Relaxed structures: AlBNP

In AlBNP, one Al atom in 13 was replaced by Zn or Cd. All runs used one cell of 52 atoms, in which the atoms and the lattice relaxed.

AlBNP (R3m), relaxed in r2SCAN+rVV10:
{"group": "R3m", "cell": {"a": 3.159, "c": 15.884}, "sites": [["Al", "3a", 0, 0, 0.4122], ["B", "3a", 0, 0, 0.8821], ["N", "3a", 0, 0, 0.7814], ["P", "3a", 0, 0, 0.2621]]}

Zn substituting for Al in AlBNP (R3m), 1 in 13, relaxed in r2SCAN+D3(BJ):
{"group": "R3", "cell": {"a": 11.355, "c": 15.913}, "sites": [["Al", "9b", 0.0272, 0.4359, 0.7839], ["Al", "9b", 0.0507, 0.8712, 0.4495], ["Al", "9b", 0.1034, 0.7434, 0.7834], ["Al", "9b", 0.1795, 0.0507, 0.7832], ["B", "3a", 0, 0, 0.5856], ["B", "9b", 0.0255, 0.4362, 0.2521], ["B", "9b", 0.0508, 0.8723, 0.9177], ["B", "9b", 0.1025, 0.7438, 0.2522], ["B", "9b", 0.1814, 0.0521, 0.2519], ["N", "3a", 0, 0, 0.486], ["N", "9b", 0.0261, 0.4372, 0.1527], ["N", "9b", 0.0503, 0.8712, 0.8183], ["N", "9b", 0.1031, 0.7441, 0.1527], ["N", "9b", 0.1888, 0.0544, 0.1554], ["P", "3a", 0, 0, 0.9655], ["P", "9b", 0.0276, 0.4368, 0.6343], ["P", "9b", 0.0513, 0.8722, 0.2999], ["P", "9b", 0.1025, 0.7429, 0.6332], ["P", "9b", 0.1796, 0.0512, 0.6332], ["Zn", "3a", 0, 0, 0.1102]]}

Zn substituting for Al in AlBNP (R3m), 1 in 13, relaxed in rVV10:
{"group": "R3", "cell": {"a": 11.489, "c": 16.086}, "sites": [["Al", "9b", 0.0271, 0.4357, 0.027], ["Al", "9b", 0.0506, 0.8711, 0.6925], ["Al", "9b", 0.1035, 0.7435, 0.0264], ["Al", "9b", 0.1795, 0.0508, 0.0261], ["B", "3a", 0, 0, 0.8293], ["B", "9b", 0.0255, 0.4363, 0.4958], ["B", "9b", 0.0508, 0.8722, 0.1613], ["B", "9b", 0.1025, 0.7438, 0.4959], ["B", "9b", 0.1816, 0.0522, 0.4956], ["N", "3a", 0, 0, 0.7298], ["N", "9b", 0.026, 0.4374, 0.3966], ["N", "9b", 0.0503, 0.8713, 0.0621], ["N", "9b", 0.1031, 0.7442, 0.3966], ["N", "9b", 0.1898, 0.0547, 0.3995], ["P", "3a", 0, 0, 0.2083], ["P", "9b", 0.0278, 0.4368, 0.8776], ["P", "9b", 0.0513, 0.8721, 0.5431], ["P", "9b", 0.1025, 0.7429, 0.8765], ["P", "9b", 0.1796, 0.0512, 0.8764], ["Zn", "3a", 0, 0, 0.3528]]}

Zn substituting for Al in AlBNP (R3m), 1 in 13, relaxed in r2SCAN+rVV10:
{"group": "R3", "cell": {"a": 11.38, "c": 15.951}, "sites": [["Al", "9b", 0.0267, 0.5899, 0.5761], ["Al", "9b", 0.0507, 0.1795, 0.243], ["Al", "9b", 0.1025, 0.3605, 0.5756], ["Al", "9b", 0.1795, 0.1288, 0.5766], ["B", "3a", 0, 0, 0.4406], ["B", "9b", 0.0254, 0.5896, 0.1074], ["B", "9b", 0.0521, 0.1814, 0.7744], ["B", "9b", 0.1029, 0.3589, 0.1074], ["B", "9b", 0.1785, 0.1277, 0.1085], ["N", "3a", 0, 0, 0.5401], ["N", "9b", 0.0256, 0.5893, 0.2067], ["N", "9b", 0.0544, 0.1889, 0.8707], ["N", "9b", 0.1039, 0.3594, 0.2068], ["N", "9b", 0.179, 0.1287, 0.2078], ["P", "3a", 0, 0, 0.0607], ["P", "9b", 0.0263, 0.5904, 0.7264], ["P", "9b", 0.0512, 0.1796, 0.393], ["P", "9b", 0.1035, 0.361, 0.7253], ["P", "9b", 0.1791, 0.1278, 0.7263], ["Zn", "3a", 0, 0, 0.9159]]}

Cd substituting for Al in AlBNP (R3m), 1 in 13, relaxed in r2SCAN+D3(BJ):
{"group": "R3", "cell": {"a": 11.397, "c": 15.981}, "sites": [["Al", "9b", 0.025, 0.5901, 0.5502], ["Al", "9b", 0.0502, 0.1796, 0.2176], ["Al", "9b", 0.0997, 0.3584, 0.5485], ["Al", "9b", 0.1791, 0.1295, 0.5502], ["B", "3a", 0, 0, 0.4145], ["B", "9b", 0.0252, 0.589, 0.0812], ["B", "9b", 0.0534, 0.1847, 0.7461], ["B", "9b", 0.1038, 0.3588, 0.0812], ["B", "9b", 0.179, 0.1284, 0.0844], ["Cd", "3a", 0, 0, 0.8921], ["N", "3a", 0, 0, 0.5139], ["N", "9b", 0.0252, 0.5881, 0.1804], ["N", "9b", 0.0585, 0.201, 0.841], ["N", "9b", 0.106, 0.3594, 0.1804], ["N", "9b", 0.1786, 0.1292, 0.1833], ["P", "3a", 0, 0, 0.0414], ["P", "9b", 0.0267, 0.5913, 0.7006], ["P", "9b", 0.0509, 0.1796, 0.3672], ["P", "9b", 0.1044, 0.3637, 0.698], ["P", "9b", 0.1793, 0.1278, 0.6997]]}

Cd substituting for Al in AlBNP (R3m), 1 in 13, relaxed in rVV10:
{"group": "R3", "cell": {"a": 11.53, "c": 16.157}, "sites": [["Al", "9b", 0.0253, 0.4331, 0.7845], ["Al", "9b", 0.0496, 0.8704, 0.4493], ["Al", "9b", 0.1019, 0.7434, 0.7828], ["Al", "9b", 0.1796, 0.0503, 0.7819], ["B", "3a", 0, 0, 0.5857], ["B", "9b", 0.0255, 0.4372, 0.2524], ["B", "9b", 0.0507, 0.8717, 0.9158], ["B", "9b", 0.1028, 0.7443, 0.2524], ["B", "9b", 0.1847, 0.0534, 0.2541], ["Cd", "3a", 0, 0, 0.1071], ["N", "3a", 0, 0, 0.4865], ["N", "9b", 0.0261, 0.4393, 0.1534], ["N", "9b", 0.0495, 0.8708, 0.8171], ["N", "9b", 0.1037, 0.7452, 0.1534], ["N", "9b", 0.1905, 0.4653, 0.8262], ["P", "3a", 0, 0, 0.9579], ["P", "9b", 0.0303, 0.4376, 0.6352], ["P", "9b", 0.0515, 0.8722, 0.3001], ["P", "9b", 0.1021, 0.7421, 0.6326], ["P", "9b", 0.1795, 0.0509, 0.6326]]}

Cd substituting for Al in AlBNP (R3m), 1 in 13, relaxed in r2SCAN+rVV10:
{"group": "R3", "cell": {"a": 11.422, "c": 16.02}, "sites": [["Al", "9b", 0.0251, 0.433, 0.7849], ["Al", "9b", 0.0496, 0.8705, 0.4498], ["Al", "9b", 0.1016, 0.7433, 0.7832], ["Al", "9b", 0.1796, 0.0502, 0.7824], ["B", "3a", 0, 0, 0.5854], ["B", "9b", 0.0255, 0.4371, 0.2521], ["B", "9b", 0.0506, 0.8717, 0.9156], ["B", "9b", 0.1028, 0.7443, 0.2521], ["B", "9b", 0.1847, 0.0534, 0.2538], ["Cd", "3a", 0, 0, 0.108], ["N", "3a", 0, 0, 0.4861], ["N", "9b", 0.0261, 0.4393, 0.153], ["N", "9b", 0.0494, 0.8708, 0.8168], ["N", "9b", 0.1037, 0.7452, 0.153], ["N", "9b", 0.1908, 0.4656, 0.8257], ["P", "3a", 0, 0, 0.9587], ["P", "9b", 0.0304, 0.4377, 0.6353], ["P", "9b", 0.0515, 0.8722, 0.3002], ["P", "9b", 0.102, 0.7421, 0.6327], ["P", "9b", 0.1796, 0.0509, 0.6328]]}
